Relaxed structures from a DFT study of F on P's site in GaP (F-43m); F relaxed off the site

They can include metastable forms, forms that only their symmetry keeps from distorting, and reference structures, such as a clean host or a free molecule. Many lattices were held, and may come from another functional.

A supercell with the defect (1 F, 32 Ga and 31 P atoms, charge +2), relaxed in r2SCAN:
64
Lattice="0 10.9335 0 -10.9335 0 0 0 0 10.9335" pbc="T T T"
Ga -2.737 2.712 0
Ga -10.922 5.507 0.013
Ga -10.905 10.819 0.03
Ga -5.44 10.928 0.007
P -1.386 4.127 1.339
P -6.831 9.556 1.328
F -9.566 0.702 1.367
P -4.099 1.368 1.366
P -6.812 4.127 1.394
P -9.566 6.856 1.366
P -4.099 6.853 1.366
P -1.367 9.556 1.405
Ga -5.464 2.712 2.735
Ga -8.212 5.507 2.723
Ga -5.473 8.205 2.742
Ga -8.229 10.818 2.705
Ga -2.761 10.928 2.728
Ga -2.77 5.484 2.755
Ga -0.022 8.168 2.756
Ga -0.266 2.991 2.999
P -6.904 1.361 4.028
P -1.391 1.336 4.126
P -9.538 4.127 4.12
P -4.116 4.09 4.102
P -6.834 6.836 4.099
P -1.385 6.823 4.119
P -9.604 9.556 4.101
P -4.106 9.569 4.101
Ga -5.497 10.93 5.438
Ga -8.2 2.712 5.471
Ga -2.762 2.745 5.496
Ga -5.468 5.472 5.467
Ga -0.021 5.484 5.504
Ga -8.193 8.205 5.462
Ga -2.746 8.205 5.48
Ga -10.927 10.928 5.495
P -4.099 1.344 6.833
P -9.566 1.368 6.833
P -6.831 4.09 6.816
P -4.099 6.83 6.833
P -9.566 6.853 6.833
P -6.831 9.569 6.826
P -1.367 9.569 6.84
P -1.367 4.09 6.85
Ga -5.438 2.745 8.173
Ga -0.001 2.712 8.198
Ga -8.18 5.484 8.165
Ga -2.733 5.472 8.202
Ga -5.455 8.205 8.189
Ga -0.008 8.205 8.207
Ga -8.207 10.928 8.174
Ga -2.704 10.93 8.231
P -6.807 1.336 9.541
P -9.593 4.127 9.546
P -6.813 6.823 9.547
P -1.294 1.361 9.638
P -4.082 4.09 9.565
P -1.364 6.836 9.568
P -9.527 9.556 9.565
P -4.092 9.569 9.565
Ga -7.935 2.991 10.669
Ga -5.431 5.484 10.914
Ga -8.178 8.168 10.912
Ga -2.728 8.205 10.927

A supercell with the defect (1 F, 108 Ga and 107 P atoms, charge +2), relaxed in r2SCAN:
216
Lattice="0 16.4002 0 -16.4002 0 0 0 0 16.4002" pbc="T T T"
Ga -2.749 2.712 0.005
Ga -16.388 5.518 0.012
Ga -5.464 5.461 -0.001
Ga -2.735 8.207 -0.001
Ga -5.464 10.937 -0.001
Ga -8.196 13.664 -0.001
Ga -16.375 16.278 0.026
Ga -10.898 16.394 0.008
P -1.386 4.129 1.341
P -12.298 15.015 1.328
F -15.031 0.696 1.364
P -9.552 1.366 1.363
P -4.114 1.366 1.371
P -12.28 4.129 1.392
P -6.833 4.101 1.367
P -9.557 6.843 1.371
P -4.109 6.843 1.362
P -15.033 6.87 1.366
P -12.294 9.571 1.366
P -6.833 9.572 1.366
P -1.372 9.57 1.367
P -15.034 12.289 1.367
P -9.568 12.302 1.362
P -4.099 12.302 1.372
P -6.833 15.031 1.367
P -1.368 15.016 1.407
Ga -10.917 2.712 2.729
Ga -5.479 2.735 2.74
Ga -13.679 5.518 2.721
Ga -8.202 5.462 2.734
Ga -10.931 8.207 2.734
Ga -5.479 8.203 2.74
Ga -0.01 8.222 2.744
Ga -13.665 10.928 2.736
Ga -8.202 10.936 2.734
Ga -2.746 10.925 2.737
Ga -0.015 13.616 2.748
Ga -10.93 13.658 2.738
Ga -5.471 13.663 2.735
Ga -13.692 16.278 2.708
Ga -8.193 16.394 2.737
Ga -2.769 16.393 2.727
Ga -2.767 5.503 2.757
Ga -0.27 2.996 3.004
P -12.379 1.365 4.021
P -1.395 1.335 4.129
P -6.837 1.365 4.103
P -15.008 4.129 4.12
P -9.576 4.092 4.096
P -4.109 4.102 4.104
P -12.298 6.836 4.102
P -6.842 6.83 4.101
P -1.373 6.847 4.106
P -15.034 9.57 4.106
P -9.568 9.569 4.1
P -4.111 9.565 4.105
P -12.303 12.3 4.098
P -6.839 12.303 4.102
P -1.381 12.278 4.115
P -15.074 15.016 4.101
P -9.575 15.037 4.093
P -4.105 15.029 4.107
Ga -10.97 16.395 5.431
Ga -13.672 2.712 5.482
Ga -8.206 2.73 5.467
Ga -2.769 2.751 5.503
Ga -10.934 5.463 5.466
Ga -5.479 5.472 5.476
Ga -0.023 5.503 5.501
Ga -13.666 8.207 5.469
Ga -8.203 8.201 5.469
Ga -2.747 8.209 5.481
Ga -10.932 10.934 5.468
Ga -5.475 10.936 5.472
Ga -0.004 10.925 5.48
Ga -13.663 13.659 5.47
Ga -8.206 13.668 5.468
Ga -2.74 13.659 5.473
Ga -16.393 16.393 5.503
Ga -5.475 16.397 5.47
P -15.037 1.366 6.848
P -9.593 1.361 6.807
P -4.111 1.359 6.845
P -12.304 4.092 6.824
P -6.84 4.096 6.834
P -1.371 4.102 6.843
P -15.028 6.843 6.843
P -9.57 6.83 6.83
P -4.106 6.832 6.839
P -12.3 9.569 6.833
P -6.837 9.566 6.835
P -1.371 9.565 6.845
P -15.038 12.302 6.832
P -9.568 12.301 6.832
P -4.106 12.3 6.839
P -12.308 15.037 6.826
P -6.839 15.033 6.834
P -1.374 15.029 6.839
Ga -8.212 0 8.189
Ga -10.933 2.73 8.194
Ga -5.475 2.736 8.208
Ga -0.006 2.735 8.213
Ga -13.666 5.461 8.198
Ga -8.201 5.469 8.199
Ga -2.743 5.472 8.212
Ga -10.931 8.201 8.197
Ga -5.47 8.203 8.204
Ga -0.006 8.203 8.213
Ga -13.665 10.937 8.198
Ga -8.2 10.934 8.2
Ga -2.738 10.936 8.208
Ga -10.932 13.668 8.195
Ga -5.471 13.668 8.204
Ga -0.001 13.663 8.205
Ga -13.664 16.394 8.208
Ga -2.737 16.397 8.209
P -12.297 1.366 9.563
P -6.833 1.36 9.567
P -1.369 1.365 9.57
P -15.033 4.101 9.567
P -9.566 4.096 9.56
P -4.101 4.096 9.574
P -12.299 6.83 9.558
P -6.833 6.832 9.567
P -1.368 6.83 9.575
P -15.033 9.572 9.567
P -9.566 9.566 9.563
P -4.101 9.566 9.571
P -12.299 12.304 9.562
P -6.834 12.299 9.567
P -1.368 12.303 9.572
P -15.034 15.031 9.567
P -9.567 15.033 9.562
P -4.1 15.033 9.572
Ga -5.456 0 10.945
Ga -13.66 2.736 10.921
Ga -8.192 2.737 10.925
Ga -2.734 2.73 10.94
Ga -10.923 5.472 10.921
Ga -5.466 5.469 10.934
Ga 0 5.462 10.935
Ga -13.66 8.203 10.921
Ga -8.196 8.204 10.929
Ga -2.735 8.201 10.937
Ga -10.929 10.936 10.926
Ga -5.466 10.934 10.934
Ga -0.001 10.936 10.935
Ga -13.665 13.664 10.929
Ga -8.196 13.668 10.93
Ga -2.735 13.668 10.939
Ga -10.931 16.398 10.926
Ga -0.003 16.394 10.927
P -15.03 1.366 12.286
P -9.556 1.36 12.289
P -4.073 1.361 12.327
P -12.296 4.103 12.29
P -6.826 4.096 12.299
P -1.363 4.092 12.31
P -15.038 6.843 12.29
P -9.561 6.832 12.294
P -4.097 6.831 12.304
P -12.295 9.565 12.289
P -6.83 9.566 12.299
P -1.367 9.569 12.301
P -15.029 12.302 12.301
P -9.562 12.3 12.295
P -4.099 12.301 12.302
P -12.294 15.03 12.296
P -6.829 15.033 12.301
P -1.359 15.037 12.309
Ga -10.898 2.752 13.631
Ga -13.643 5.503 13.633
Ga -13.675 16.394 13.632
Ga -16.395 2.712 13.651
Ga -5.46 2.73 13.666
Ga -8.188 5.472 13.657
Ga -2.733 5.463 13.667
Ga -10.919 8.209 13.653
Ga -5.463 8.202 13.665
Ga 0 8.207 13.664
Ga -13.663 10.925 13.654
Ga -8.192 10.936 13.662
Ga -2.735 10.934 13.666
Ga -10.927 13.66 13.661
Ga -5.461 13.668 13.666
Ga -0.005 13.658 13.663
Ga -8.192 16.398 13.664
Ga -2.697 16.395 13.704
P -12.272 1.336 15.005
P -6.83 1.366 15.031
P -15.058 4.129 15.013
P -9.557 4.103 15.029
P -4.09 4.092 15.037
P -12.293 6.847 15.027
P -6.825 6.83 15.032
P -1.368 6.836 15.031
P -15.033 9.571 15.028
P -9.556 9.565 15.029
P -4.099 9.569 15.033
P -12.286 12.279 15.019
P -6.828 12.304 15.033
P -1.364 12.3 15.037
P -14.994 15.015 15.032
P -9.562 15.03 15.027
P -4.092 15.037 15.041
P -1.288 1.365 15.112
Ga -13.398 2.994 16.131
Ga -8.188 2.736 16.394
Ga -10.899 5.503 16.377
Ga -13.656 8.223 16.389
Ga -8.187 8.203 16.393
Ga -10.92 10.925 16.396
Ga -0.002 10.928 16.398
Ga -13.652 13.617 16.386
Ga -2.737 13.659 16.396
Ga -5.474 16.394 16.397

A supercell with the defect (1 F, 32 Ga and 31 P atoms, charge +2), relaxed in HSE06 with r2SCAN's correction to the forces for the k-mesh:
64
Lattice="0 10.9251 0 -10.9251 0 0 0 0 10.9251" pbc="T T T"
Ga -2.735 2.709 0
Ga -10.913 5.504 0.013
Ga -10.901 10.802 0.026
Ga -5.435 10.92 0.007
P -1.388 4.127 1.337
P -6.824 9.546 1.326
F -9.561 0.679 1.368
P -4.096 1.368 1.366
P -6.804 4.128 1.393
P -4.096 6.849 1.365
P -9.559 6.852 1.366
P -1.369 9.545 1.404
Ga -5.46 2.71 2.733
Ga -8.206 5.504 2.72
Ga -5.468 8.199 2.74
Ga -8.219 10.802 2.708
Ga -2.76 10.92 2.726
Ga -2.77 5.482 2.751
Ga -0.023 8.161 2.755
Ga -0.278 3.001 3.009
P -6.898 1.358 4.026
P -1.394 1.334 4.126
P -9.53 4.127 4.12
P -4.113 4.087 4.099
P -6.828 6.831 4.096
P -1.385 6.816 4.117
P -9.597 9.545 4.101
P -4.103 9.562 4.098
Ga -5.492 10.923 5.434
Ga -8.193 2.709 5.467
Ga -2.761 2.742 5.493
Ga -5.463 5.468 5.463
Ga -0.02 5.482 5.501
Ga -8.186 8.198 5.459
Ga -2.743 8.199 5.475
Ga -10.919 10.92 5.492
P -4.096 1.343 6.828
P -9.559 1.368 6.828
P -6.826 4.087 6.811
P -1.367 4.087 6.845
P -9.559 6.849 6.828
P -4.096 6.825 6.828
P -6.826 9.562 6.821
P -1.366 9.562 6.835
Ga -5.432 2.743 8.164
Ga -0.001 2.71 8.192
Ga -8.175 5.482 8.156
Ga -2.73 5.467 8.195
Ga -5.451 8.199 8.183
Ga -0.008 8.199 8.2
Ga -8.2 10.92 8.167
Ga -2.702 10.923 8.224
P -6.798 1.335 9.53
P -9.586 4.128 9.536
P -6.807 6.816 9.539
P -1.294 1.358 9.63
P -4.079 4.087 9.557
P -1.364 6.831 9.56
P -9.519 9.546 9.556
P -4.088 9.562 9.558
Ga -7.915 3.003 10.647
Ga -5.424 5.482 10.907
Ga -8.171 8.161 10.903
Ga -2.726 8.198 10.918

A supercell with the defect (1 F, 32 Ga and 31 P atoms, charge +2), relaxed in PBEsol with r2SCAN's correction to the forces for the k-mesh:
64
Lattice="0 10.9486 0 -10.9486 0 0 0 0 10.9486" pbc="T T T"
Ga -10.936 5.517 0.013
Ga -10.916 10.834 0.034
Ga -5.444 10.943 0.007
P -1.391 4.137 1.336
P -6.838 9.567 1.327
F -9.578 0.717 1.367
P -4.105 1.372 1.369
P -6.818 4.137 1.4
P -9.579 6.871 1.368
P -4.105 6.864 1.368
P -1.371 9.567 1.41
Ga -5.471 2.715 2.741
Ga -8.224 5.517 2.725
Ga -5.482 8.217 2.746
Ga -8.245 10.834 2.705
Ga -2.768 10.942 2.733
Ga -2.775 5.49 2.757
Ga -0.026 8.177 2.763
Ga -0.269 2.996 3.007
P -6.914 1.36 4.033
P -1.398 1.332 4.136
P -9.547 4.137 4.129
P -4.122 4.096 4.108
P -6.842 6.846 4.105
P -1.39 6.829 4.127
P -9.621 9.567 4.109
P -4.113 9.581 4.109
Ga -5.507 -0.001 5.444
Ga -8.209 2.715 5.478
Ga -2.766 2.749 5.504
Ga -5.475 5.479 5.475
Ga -0.019 5.49 5.512
Ga -8.203 8.218 5.468
Ga -2.75 8.216 5.488
Ga -10.943 10.942 5.506
P -4.105 1.344 6.843
P -9.579 1.372 6.842
P -6.839 4.095 6.825
P -4.105 6.839 6.843
P -9.579 6.864 6.842
P -6.839 9.582 6.834
P -1.37 4.096 6.86
P -1.371 9.581 6.851
Ga -2.706 -0.001 8.245
Ga -5.446 2.749 8.184
Ga -0.003 2.715 8.209
Ga -8.192 5.49 8.175
Ga -2.737 5.479 8.213
Ga -5.462 8.216 8.2
Ga -0.008 8.217 8.219
Ga -8.218 10.943 8.182
P -6.812 1.333 9.55
P -9.61 4.137 9.556
P -4.087 4.095 9.577
P -6.82 6.829 9.558
P -1.367 6.846 9.58
P -9.538 9.567 9.576
P -4.097 9.582 9.577
P -1.295 1.36 9.652
Ga -7.945 2.995 10.683
Ga -2.741 2.715 10.947
Ga -5.438 5.49 10.93
Ga -8.187 8.177 10.924
Ga -2.73 8.218 10.941
